Relaxed structures: InGa3Te3S

In InGa3Te3S, a fraction x of the In atoms was replaced by Al. Every composition used one cell of 16 atoms with 2 of these sites, and the atoms and the lattice relaxed.

InGa3Te3S (Cm), relaxed in r2SCAN+D3(BJ) (VASP):
{"group": "Cm", "cell": {"a": 6.965, "b": 4.027, "c": 16.776, "beta": 90.05}, "sites": [["Ga", "2a", 0.1663, 0.5, 0.6725], ["Ga", "2a", 0.1681, 0.5, 0.8169], ["Ga", "2a", 0.3326, 0, 0.1803], ["In", "2a", 0.333, 0, 0.3361], ["S", "2a", 0.1666, 0.5, 0.4003], ["Te", "2a", 0.166, 0.5, 0.104], ["Te", "2a", 0.3328, 0, 0.5967], ["Te", "2a", 0.3346, 0, 0.8932]]}

InGa3Te3S (Cm), relaxed in rev-vdW-DF2 (VASP):
{"group": "Cm", "cell": {"a": 7.02, "b": 4.061, "c": 16.68, "beta": 90.02}, "sites": [["Ga", "2a", 0.1671, 0.5, 0.1817], ["Ga", "2a", 0.1675, 0.5, 0.3284], ["Ga", "2a", 0.333, 0, 0.8211], ["In", "2a", 0.3324, 0, 0.663], ["S", "2a", 0.1659, 0.5, 0.5972], ["Te", "2a", 0.1666, 0.5, 0.8993], ["Te", "2a", 0.3334, 0, 0.1033], ["Te", "2a", 0.334, 0, 0.406]]}

InGa3Te3S (Cm), relaxed in HSE06+D3 (VASP):
{"group": "Cm", "cell": {"a": 6.972, "b": 4.031, "c": 17.048, "beta": 90.01}, "sites": [["Ga", "2a", 0.1666, 0.5, 0.8192], ["Ga", "2a", 0.3333, 0, 0.1831], ["Ga", "2a", 0.3333, 0, 0.3265], ["In", "2a", 0.1667, 0.5, 0.6651], ["S", "2a", 0.3331, 0, 0.6029], ["Te", "2a", 0.1668, 0.5, 0.1081], ["Te", "2a", 0.1669, 0.5, 0.401], ["Te", "2a", 0.3332, 0, 0.8941]]}

AlInGa6Te6S2 (Cm), relaxed in rev-vdW-DF2 (VASP):
{"group": "Cm", "cell": {"a": 33.939, "b": 4.018, "c": 6.975, "beta": 101.74}, "sites": [["Al", "2a", 0.3278, 0, 0.6678], ["Ga", "2a", 0.0907, 0.5, 0.2565], ["Ga", "2a", 0.0913, 0, 0.7575], ["Ga", "2a", 0.1642, 0.5, 0.3292], ["Ga", "2a", 0.1649, 0, 0.8302], ["Ga", "2a", 0.4036, 0, 0.7371], ["Ga", "2a", 0.4129, 0.5, 0.2502], ["In", "2a", 0.3339, 0.5, 0.1602], ["S", "2a", 0.3001, 0, 0.9479], ["S", "2a", 0.3042, 0.5, 0.4914], ["Te", "2a", 0.0512, 0, 0.3853], ["Te", "2a", 0.0513, 0.5, 0.8837], ["Te", "2a", 0.2038, 0, 0.5344], ["Te", "2a", 0.2043, 0.5, 0.037], ["Te", "2a", 0.4469, 0.5, 0.6248], ["Te", "2a", 0.4488, 0, 0.1067]]}

AlInGa6Te6S2 (Cm), relaxed in HSE06+D3 (VASP):
{"group": "Cm", "cell": {"a": 34.652, "b": 3.988, "c": 6.921, "beta": 101.41}, "sites": [["Al", "2a", 0.3296, 0, 0.6687], ["Ga", "2a", 0.0915, 0.5, 0.2583], ["Ga", "2a", 0.0918, 0, 0.7589], ["Ga", "2a", 0.1634, 0.5, 0.3297], ["Ga", "2a", 0.1637, 0, 0.83], ["Ga", "2a", 0.4036, 0, 0.7369], ["Ga", "2a", 0.4114, 0.5, 0.2465], ["In", "2a", 0.3345, 0.5, 0.1603], ["S", "2a", 0.3026, 0, 0.9504], ["S", "2a", 0.3066, 0.5, 0.4917], ["Te", "2a", 0.0536, 0, 0.3882], ["Te", "2a", 0.0536, 0.5, 0.8872], ["Te", "2a", 0.2014, 0, 0.5335], ["Te", "2a", 0.2016, 0.5, 0.035], ["Te", "2a", 0.4445, 0.5, 0.6198], ["Te", "2a", 0.4465, 0, 0.1049]]}

AlGa3Te3S (Cm), relaxed in r2SCAN+D3(BJ) (VASP):
{"group": "Cm", "cell": {"a": 6.834, "b": 3.952, "c": 16.569, "beta": 90.02}, "sites": [["Al", "2a", 0.3337, 0, 0.3386], ["Ga", "2a", 0.1666, 0.5, 0.8166], ["Ga", "2a", 0.1669, 0.5, 0.6706], ["Ga", "2a", 0.3328, 0, 0.1894], ["S", "2a", 0.1671, 0.5, 0.388], ["Te", "2a", 0.1663, 0.5, 0.1098], ["Te", "2a", 0.3333, 0, 0.8956], ["Te", "2a", 0.3334, 0, 0.5914]]}

AlGa3Te3S (Cm), relaxed in rev-vdW-DF2 (VASP):
{"group": "Cm", "cell": {"a": 6.888, "b": 3.984, "c": 16.514, "beta": 90.0}, "sites": [["Al", "2a", 0.1667, 0.5, 0.6607], ["Ga", "2a", 0.1671, 0.5, 0.8115], ["Ga", "2a", 0.333, 0, 0.3301], ["Ga", "2a", 0.3332, 0, 0.1823], ["S", "2a", 0.3332, 0, 0.6102], ["Te", "2a", 0.1666, 0.5, 0.411], ["Te", "2a", 0.1667, 0.5, 0.1014], ["Te", "2a", 0.3335, 0, 0.8928]]}
